Relaxed structures: TiFeTe

In TiFeTe, one Te atom in 16 was replaced by S or Cl. All runs used one cell of 48 atoms, in which the atoms and the lattice relaxed.

S substituting for Te in TiFeTe (F-43m), 1 in 16, relaxed in r2SCAN:
{"group": "I-43m", "cell": {"a": 11.639}, "sites": [["Fe", "8c", 0.1189, 0.1189, 0.1189], ["Fe", "24g", 0.1256, 0.3741, 0.3741], ["S", "2a", 0, 0, 0], ["Te", "6b", 0, 0, 0.5], ["Te", "24g", 0.0002, 0.2494, 0.7506], ["Ti", "8c", 0.2495, 0.2495, 0.2495], ["Ti", "12d", 0, 0.25, 0.5], ["Ti", "12e", 0, 0, 0.2422]]}

S substituting for Te in TiFeTe (F-43m), 1 in 16, relaxed in PBEsol:
{"group": "I-43m", "cell": {"a": 11.565}, "sites": [["Fe", "8c", 0.1186, 0.1186, 0.1186], ["Fe", "24g", 0.1257, 0.3742, 0.3742], ["S", "2a", 0, 0, 0], ["Te", "6b", 0, 0, 0.5], ["Te", "24g", 0, 0.2494, 0.2494], ["Ti", "8c", 0.2496, 0.2496, 0.2496], ["Ti", "12d", 0, 0.25, 0.5], ["Ti", "12e", 0, 0, 0.2421]]}

S substituting for Te in TiFeTe (F-43m), 1 in 16, relaxed in r2SCAN+rVV10:
{"group": "I-43m", "cell": {"a": 11.604}, "sites": [["Fe", "8c", 0.119, 0.119, 0.119], ["Fe", "24g", 0.1256, 0.3741, 0.3741], ["S", "2a", 0, 0, 0], ["Te", "6b", 0, 0, 0.5], ["Te", "24g", 0.0002, 0.2494, 0.7506], ["Ti", "8c", 0.2495, 0.2495, 0.2495], ["Ti", "12d", 0, 0.25, 0.5], ["Ti", "12e", 0, 0, 0.2423]]}

Cl substituting for Te in TiFeTe (F-43m), 1 in 16, spin-polarized, relaxed in r2SCAN:
{"group": "I-43m", "cell": {"a": 11.667}, "sites": [["Cl", "2a", 0, 0, 0], ["Fe", "8c", 0.1228, 0.1228, 0.1228], ["Fe", "24g", 0.1243, 0.3743, 0.3743], ["Te", "6b", 0, 0, 0.5], ["Te", "24g", 0.0016, 0.2492, 0.7508], ["Ti", "8c", 0.2479, 0.2479, 0.2479], ["Ti", "12d", 0, 0.25, 0.5], ["Ti", "12e", 0, 0, 0.2509]]}

Cl substituting for Te in TiFeTe (F-43m), 1 in 16, spin-polarized, relaxed in PBEsol:
{"group": "I-43m", "cell": {"a": 11.588}, "sites": [["Cl", "2a", 0, 0, 0], ["Fe", "8c", 0.1216, 0.1216, 0.1216], ["Fe", "24g", 0.1245, 0.3742, 0.3742], ["Te", "6b", 0, 0, 0.5], ["Te", "24g", 0.0013, 0.2491, 0.7509], ["Ti", "8c", 0.2482, 0.2482, 0.2482], ["Ti", "12d", 0, 0.25, 0.5], ["Ti", "12e", 0, 0, 0.2498]]}

Cl substituting for Te in TiFeTe (F-43m), 1 in 16, spin-polarized, relaxed in r2SCAN+rVV10:
{"group": "I-43m", "cell": {"a": 11.631}, "sites": [["Cl", "2a", 0, 0, 0], ["Fe", "8c", 0.1224, 0.1224, 0.1224], ["Fe", "24g", 0.1244, 0.3743, 0.3743], ["Te", "6b", 0, 0, 0.5], ["Te", "24g", 0.0016, 0.2492, 0.7508], ["Ti", "8c", 0.2479, 0.2479, 0.2479], ["Ti", "12d", 0, 0.25, 0.5], ["Ti", "12e", 0, 0, 0.2506]]}
